Relaxed structures: K2SnSeTe

One point defect at a time was put into K2SnSeTe: K vacancy (6-fold site); Sn-on-Se antisite. The perfect cell has 30 atoms. Its lattice was held, and the atoms relaxed.

K2SnSeTe (P-1), relaxed in r2SCAN (our DFT code):
{"group": "P-1", "cell": {"a": 4.48, "b": 9.202, "c": 9.788, "alpha": 77.59, "beta": 90.0, "gamma": 90.0}, "sites": [["K", "2i", 0.25, 0.2977, 0.1048], ["K", "2i", 0.25, 0.1368, 0.6079], ["Se", "2i", 0.25, 0.7781, 0.6485], ["Sn", "2i", 0.2501, 0.5042, 0.6242], ["Te", "2i", 0.2499, 0.6509, 0.1878]]}

K2SnSeTe (P-1), relaxed in PBEsol (our DFT code):
{"group": "P-1", "cell": {"a": 4.421, "b": 9.171, "c": 9.64, "alpha": 77.9, "beta": 90.0, "gamma": 90.0}, "sites": [["K", "2i", 0.2499, 0.8634, 0.3911], ["K", "2i", 0.2499, 0.6999, 0.8949], ["Se", "2i", 0.2502, 0.2201, 0.3519], ["Sn", "2i", 0.2501, 0.4946, 0.3785], ["Te", "2i", 0.2499, 0.3493, 0.8105]]}

K2SnSeTe (P-1), relaxed in r2SCAN+rVV10 (our DFT code):
{"group": "P-1", "cell": {"a": 4.444, "b": 9.116, "c": 9.671, "alpha": 102.49, "beta": 90.0, "gamma": 90.0}, "sites": [["K", "2i", 0.2497, 0.8659, 0.6121], ["K", "2i", 0.2498, 0.7031, 0.1051], ["Se", "2i", 0.2503, 0.2216, 0.6468], ["Sn", "2i", 0.2502, 0.4973, 0.6229], ["Te", "2i", 0.25, 0.3455, 0.1861]]}

K2SnSeTe (P-1), relaxed in rev-vdW-DF2 (CP2K):
{"group": "P-1", "cell": {"a": 4.508, "b": 9.234, "c": 9.762, "alpha": 77.31, "beta": 90.0, "gamma": 90.0}, "sites": [["K", "2i", 0.25, 0.702, 0.8928], ["K", "2i", 0.25, 0.8642, 0.3897], ["Se", "2i", 0.2501, 0.2172, 0.3524], ["Sn", "2i", 0.2501, 0.4959, 0.3735], ["Te", "2i", 0.2499, 0.342, 0.8183]]}

A neutral K vacancy (6-fold site) in K2SnSeTe (P-1), 30-atom cell, relaxed in r2SCAN (our DFT code):
29
Lattice="9.2023 -4.4802 -0.0163 -2.0875 4.4802 9.5631 -9.2023 -8.9604 0.0163" pbc="T T T"
K -2.904 -7.838 1.023
K -2.916 -3.378 1.029
K 6.295 -3.35 0.991
Te -6.36 -7.866 1.778
Te 2.853 -7.799 1.799
Te 2.806 -3.375 1.811
Se -2.822 -10.087 3.32
Se -2.902 -5.604 3.39
Se -2.775 -1.118 3.361
Sn 3.863 -1.098 3.546
Sn -5.506 -5.621 3.582
Sn 3.866 -5.603 3.582
K 0.38 -5.735 3.775
K 0.436 -0.981 3.776
K -2.48 -7.923 5.727
K -2.435 1.212 5.729
K -2.54 -3.37 5.795
Sn 3.27 -3.344 5.935
Sn -5.988 -7.834 5.983
Sn -6.019 -3.382 5.985
Se 0.711 -3.36 6.164
Se 0.677 -7.79 6.339
Se 0.706 1.078 6.328
Te -4.894 -5.608 7.744
Te -4.879 -1.11 7.73
Te 4.337 -1.124 7.73
K -8.326 -5.609 8.587
K 0.886 -5.546 8.594
K 0.906 -1.164 8.575

A neutral K vacancy (6-fold site) in K2SnSeTe (P-1), 30-atom cell, relaxed in PBEsol (our DFT code):
29
Lattice="9.1712 -4.421 0.021 -2.0419 4.421 9.4214 -9.1712 -8.842 -0.021" pbc="T T T"
K -2.924 -7.733 0.998
K -2.929 -3.333 1.006
K 6.243 -3.308 1.006
Te -6.336 -7.767 1.738
Te 2.848 -7.69 1.799
Te 2.803 -3.332 1.815
Se -2.786 -9.954 3.271
Se -2.866 -5.53 3.338
Se -2.733 -1.105 3.311
Sn -5.469 -5.546 3.532
Sn 3.867 -1.082 3.536
Sn 3.877 -5.531 3.578
K 0.397 -5.656 3.712
K 0.454 -0.97 3.714
K -2.448 -7.814 5.648
K -2.507 -3.328 5.715
K -2.404 1.191 5.652
Sn 3.279 -3.295 5.838
Sn -5.946 -7.737 5.851
Sn -5.975 -3.334 5.854
Se 0.719 -3.316 6.07
Se 0.687 -7.685 6.248
Se 0.715 1.064 6.236
Te -4.843 -5.534 7.6
Te -4.831 -1.095 7.586
Te 4.353 -1.109 7.627
K -8.233 -5.536 8.429
K 0.945 -5.469 8.473
K 0.959 -1.149 8.453

A neutral K vacancy (6-fold site) in K2SnSeTe (P-1), 30-atom cell, relaxed in r2SCAN+rVV10 (our DFT code):
29
Lattice="9.1163 -4.4436 -0.0195 -2.0715 4.4436 9.4467 -9.1163 -8.8873 0.0195" pbc="T T T"
K -2.859 -7.777 1.017
K -2.889 -3.35 1.017
K 6.255 -3.322 0.979
Te -6.322 -7.805 1.75
Te 2.787 -7.735 1.758
Te 2.758 -3.346 1.77
Se -2.769 -10.009 3.305
Se -2.753 -1.111 3.337
Se -2.885 -5.555 3.363
Sn 3.811 -5.56 3.545
Sn 3.833 -1.095 3.52
Sn -5.483 -5.569 3.552
K 0.352 -5.682 3.686
K 0.424 -0.977 3.687
K -2.455 -7.849 5.699
K -2.415 1.187 5.708
K -2.509 -3.342 5.754
Sn -5.918 -7.769 5.892
Sn -5.947 -3.347 5.899
Sn 3.246 -3.319 5.85
Se 0.695 -3.334 6.071
Se 0.667 -7.731 6.231
Se 0.694 1.079 6.217
Te -4.823 -5.558 7.663
Te -4.811 -1.1 7.659
Te 4.311 -1.118 7.652
K -8.252 -5.562 8.479
K 0.871 -5.509 8.488
K 0.881 -1.145 8.461

A neutral K vacancy (6-fold site) in K2SnSeTe (P-1), 30-atom cell, relaxed in rev-vdW-DF2 (CP2K):
29
Lattice="9.234 -4.5077 -0.032 -2.111 4.5077 9.5311 -9.234 -9.0154 0.032" pbc="T T T"
K -2.916 -7.881 1.043
K 6.321 -3.373 1.003
K -2.959 -3.404 1.054
Te -6.426 -7.929 1.705
Te 2.786 -7.837 1.735
Te 2.775 -3.387 1.747
Se -2.763 -10.146 3.328
Se -2.904 -5.637 3.396
Se -2.746 -1.133 3.361
Sn -5.563 -5.665 3.546
Sn 3.878 -5.634 3.548
Sn 3.906 -1.096 3.497
K 0.357 -5.759 3.735
K 0.445 -0.998 3.723
K -2.508 -7.959 5.742
K -2.46 1.204 5.738
K -2.564 -3.393 5.8
Sn 3.268 -3.354 5.926
Sn -6.017 -7.893 6
Sn -6.061 -3.404 5.993
Se 0.662 -3.376 6.127
Se 0.622 -7.827 6.316
Se 0.663 1.077 6.282
Te -4.874 -5.646 7.782
Te -4.855 -1.116 7.76
Te 4.389 -1.132 7.761
K -8.354 -5.654 8.536
K 0.894 -5.569 8.54
K 0.903 -1.167 8.518

A neutral Sn-on-Se antisite in K2SnSeTe (P-1), 30-atom cell, relaxed in r2SCAN (our DFT code):
30
Lattice="9.2023 -4.4802 -0.0163 -2.0875 4.4802 9.5631 -9.2023 -8.9604 0.0163" pbc="T T T"
K -3.441 -7.825 0.501
K -2.892 -3.461 0.946
K 6.371 -3.327 1.054
Te -6.765 -7.877 1.779
Te 2.899 -7.823 1.81
Te 2.995 -3.33 1.817
Se -2.68 -1.189 3.349
Se -2.837 -9.179 3.358
Sn -2.644 -6.32 3.377
Sn -5.407 -5.73 3.594
Sn 3.942 -5.62 3.574
Sn 3.781 -0.887 3.552
K 0.377 -9.905 3.769
K 0.628 -5.622 3.829
K 0.428 -1.165 3.811
K -2.578 1.159 5.782
Sn -6.078 -7.736 5.904
Sn -5.927 -3.5 5.896
K -2.506 -3.423 5.94
Sn 3.271 -3.321 5.947
Se 0.698 -3.351 6.233
Se 0.55 1.147 6.195
Se 0.746 -7.832 6.305
K -2.493 -7.909 6.495
Te -4.83 -1.074 7.651
Te -4.986 -5.706 7.792
Te 4.25 -1.111 7.771
K -8.429 -5.68 8.6
K 0.939 -5.524 8.581
K 0.845 -1.087 8.58

A neutral Sn-on-Se antisite in K2SnSeTe (P-1), 30-atom cell, relaxed in PBEsol (our DFT code):
30
Lattice="9.1712 -4.421 0.021 -2.0419 4.421 9.4214 -9.1712 -8.842 -0.021" pbc="T T T"
K -3.411 -7.721 0.488
K -2.903 -3.419 0.931
K 6.301 -3.283 1.072
Te -6.692 -7.768 1.744
Te 2.892 -7.725 1.809
Te 2.965 -3.29 1.818
Se -2.781 -9.048 3.318
Sn -2.598 -6.242 3.337
Se -2.649 -1.17 3.301
Sn -5.36 -5.646 3.526
Sn 3.804 -0.895 3.542
Sn 3.941 -5.549 3.577
K 0.407 -9.787 3.724
K 0.442 -1.136 3.738
K 0.64 -5.544 3.75
K -2.55 1.136 5.719
Sn -6.038 -7.642 5.78
Sn -5.888 -3.45 5.771
K -2.481 -3.39 5.846
Sn 3.273 -3.269 5.836
Se 0.702 -3.3 6.125
Se 0.554 1.128 6.109
Se 0.747 -7.716 6.206
K -2.46 -7.808 6.419
Te -4.793 -1.061 7.506
Te -4.935 -5.635 7.659
Te 4.251 -1.09 7.667
K -8.338 -5.598 8.438
K 0.987 -5.445 8.449
K 0.884 -1.075 8.456

A neutral Sn-on-Se antisite in K2SnSeTe (P-1), 30-atom cell, relaxed in r2SCAN+rVV10 (our DFT code):
30
Lattice="9.1163 -4.4436 -0.0195 -2.0715 4.4436 9.4467 -9.1163 -8.8873 0.0195" pbc="T T T"
K -3.444 -7.755 0.504
K -2.857 -3.438 0.955
K 6.336 -3.269 1.079
Te -6.745 -7.802 1.741
Te 2.846 -7.761 1.766
Te 2.941 -3.303 1.773
Se -2.821 -9.15 3.333
Se -2.66 -1.186 3.333
Sn -2.61 -6.29 3.368
Sn -5.364 -5.682 3.549
Sn 3.888 -5.578 3.548
Sn 3.717 -0.904 3.52
K 0.362 -9.82 3.679
K 0.615 -5.565 3.73
K 0.409 -1.162 3.725
K -2.543 1.194 5.71
Sn -6 -7.68 5.836
Sn -5.853 -3.471 5.805
K -2.47 -3.402 5.912
Sn 3.26 -3.292 5.862
Se 0.697 -3.326 6.13
Se 0.546 1.136 6.097
Se 0.74 -7.759 6.198
K -2.447 -7.855 6.472
Te -4.749 -1.059 7.573
Te -4.915 -5.652 7.717
Te 4.212 -1.097 7.707
K -8.358 -5.628 8.486
K 0.929 -5.48 8.468
K 0.805 -1.078 8.465

A neutral Sn-on-Se antisite in K2SnSeTe (P-1), 30-atom cell, relaxed in rev-vdW-DF2 (CP2K):
30
Lattice="9.234 -4.5077 -0.032 -2.111 4.5077 9.5311 -9.234 -9.0154 0.032" pbc="T T T"
K -3.475 -7.863 0.534
K -2.921 -3.471 0.966
K 6.394 -3.329 1.098
Te -6.837 -7.93 1.711
Te 2.853 -7.862 1.736
Te 2.951 -3.353 1.751
Se -2.793 -9.29 3.351
Sn -2.61 -6.351 3.402
Se -2.655 -1.217 3.365
Sn -5.425 -5.77 3.549
Sn 3.957 -5.668 3.546
Sn 3.798 -0.922 3.498
K 0.384 -9.984 3.727
K 0.639 -5.633 3.779
K 0.428 -1.162 3.771
K -2.599 1.18 5.784
Sn -6.101 -7.792 5.914
Sn -5.967 -3.531 5.895
Sn 3.265 -3.326 5.933
K -2.533 -3.424 5.996
Se 0.686 -7.867 6.241
Se 0.645 -3.367 6.187
Se 0.506 1.153 6.153
K -2.516 -7.973 6.522
Te -4.823 -1.074 7.681
Te -4.966 -5.737 7.844
Te 4.286 -1.115 7.808
K -8.459 -5.706 8.543
K 0.924 -5.562 8.511
K 0.832 -1.088 8.515
